Hg2Ag4Cl5Br (P3m1)

This crystal was built from Au2Cu4Cl5Br (P3m1; itself made from CuCl by substitution) by replacing Cu by Ag, then replacing Au by Hg.

We optimised the atoms and lattice with plane-wave PBE in VASP, keeping the symmetry. For comparison we relaxed it with the machine-learned potential PET-OMAD-S.

Computing times, on virtual CPUs of a shared server
Method | k-points | One run
PBE (VASP) | 7×7×1 | 4.5 min on 1 CPU
PET-OMAD-S | n/a | under 1 s on 1 CPU
One run is the wall time to compute the 12-atom cell from scratch, at fixed geometry with those k-points, plus any analysis of its bands, orbitals and charges, which differs between methods.

An atom moved by 1.5 Å as the cell relaxed, so its bonds may not be those that it was built with. A machine-learned potential finds that this structure, once disturbed, distorts and gains at least 47 meV per atom. Spin-orbit coupling is left out of the properties listed below, though the crystal holds Hg. The formation energy's elemental references include the Br2 molecule.

Trigonal, P3m1 (No. 156), with a = 4.421 Å, c = 22.757 Å
Cl 1b (1/3, 2/3, 0.1775), 1a (0, 0, 0.0430), 1b (1/3, 2/3, 0.4498), 1a (0, 0, 0.3150), 1a (0, 0, 0.5884)
Ag 1b (1/3, 2/3, 0.3140), 1a (0, 0, 0.1828), 1b (1/3, 2/3, 0.5826), 1a (0, 0, 0.4557)
Br 1b (1/3, 2/3, 0.8842)
Hg 1b (1/3, 2/3, 0.9934), 1a (0, 0, 0.7637)

At 0 K, PET-OMAD-S finds it unstable, with imaginary vibration at the zone centre (down to 35i cm⁻¹).

Property | PBE | PET-OMAD-S
Band gap (eV) | 0.09 | n/a
Formation energy (eV/atom) | −0.397 | −0.335
Volume per atom (Å³) | 32.10 | 28.11

The PBE gap is so narrow that the bands may be crossed or inverted.